Relaxed structures: NaBeAs

Films of NaBeAs with (11-20) faces were cut to different thicknesses. Each has the bulk's composition, and bare surfaces. The in-plane lattice was held at the bulk's, and all atoms relaxed.

NaBeAs (P63/mmc), relaxed in r2SCAN (GPAW):
{"group": "P6_3/mmc", "cell": {"a": 3.821, "c": 8.9}, "sites": [["As", "2c", "1/3", "2/3", 0.25], ["Be", "2d", "1/3", "2/3", 0.75], ["Na", "2a", 0, 0, 0]]}

The (11-20) surface of NaBeAs (P63/mmc), 3.8 Å film, relaxed in r2SCAN (GPAW):
12
Lattice="8.8999 0 0 0 6.619 0 0 0 14.9107" pbc="T T F"
Na 0 3.309 6.164
Na 4.45 3.309 6.164
As 6.675 1.335 6.286
As 2.225 5.284 6.286
Be 2.225 0.562 7.114
Be 6.675 6.057 7.114
Be 6.675 2.748 7.797
Be 2.225 3.871 7.797
As 2.225 1.975 8.625
As 6.675 4.644 8.625
Na 0 0 8.747
Na 4.45 0 8.747

The (11-20) surface of NaBeAs (P63/mmc), 5.7 Å film, relaxed in r2SCAN (GPAW):
18
Lattice="8.8999 0 0 0 6.619 0 0 0 16.8215" pbc="T T F"
As 6.675 1.324 6.333
As 2.225 5.295 6.333
Na 0 3.309 6.382
Na 4.45 3.309 6.382
Be 2.225 0.615 6.992
Be 6.675 6.004 6.992
Na 0 0 8.411
Na 4.45 0 8.411
Be 6.675 2.03 8.411
As 2.225 2.217 8.411
As 6.675 4.402 8.411
Be 2.225 4.589 8.411
Be 2.225 0.615 9.829
Be 6.675 6.004 9.829
Na 0 3.309 10.44
Na 4.45 3.309 10.44
As 6.675 1.324 10.488
As 2.225 5.295 10.488

The (11-20) surface of NaBeAs (P63/mmc), 7.6 Å film, relaxed in r2SCAN (GPAW):
24
Lattice="8.8999 0 0 0 6.619 0 0 0 18.7322" pbc="T T F"
As 6.675 1.304 6.341
As 2.225 5.315 6.341
Na 0 3.309 6.358
Na 4.45 3.309 6.358
Be 2.225 0.643 6.969
Be 6.675 5.976 6.969
Be 6.675 2.188 8.326
Be 2.225 4.431 8.326
As 2.225 2.184 8.415
As 6.675 4.435 8.415
Na 0 0 8.495
Na 4.45 0 8.495
Na 0 3.309 10.237
Na 4.45 3.309 10.237
As 6.675 1.125 10.317
As 2.225 5.494 10.317
Be 2.225 1.121 10.406
Be 6.675 5.498 10.406
Be 6.675 2.666 11.763
Be 2.225 3.953 11.763
Na 0 0 12.375
Na 4.45 0 12.375
As 2.225 2.005 12.391
As 6.675 4.614 12.391

The (11-20) surface of NaBeAs (P63/mmc), 9.6 Å film, relaxed in r2SCAN (GPAW):
30
Lattice="8.8999 0 0 0 6.619 0 0 0 20.643" pbc="T T F"
As 6.675 1.295 6.337
As 2.225 5.324 6.337
Na 0 3.309 6.362
Na 4.45 3.309 6.362
Be 2.225 0.648 6.979
Be 6.675 5.971 6.979
Be 6.675 2.156 8.338
Be 2.225 4.463 8.338
As 2.225 2.209 8.415
As 6.675 4.41 8.415
Na 0 0 8.474
Na 4.45 0 8.474
Be 2.225 1.056 10.321
As 6.675 1.147 10.321
Na 0 3.309 10.321
Na 4.45 3.309 10.321
As 2.225 5.472 10.321
Be 6.675 5.563 10.321
Na 0 0 12.169
Na 4.45 0 12.169
As 2.225 2.209 12.228
As 6.675 4.41 12.228
Be 6.675 2.156 12.305
Be 2.225 4.463 12.305
Be 2.225 0.648 13.664
Be 6.675 5.971 13.664
As 6.675 1.295 14.306
Na 0 3.309 14.281
Na 4.45 3.309 14.281
As 2.225 5.324 14.306
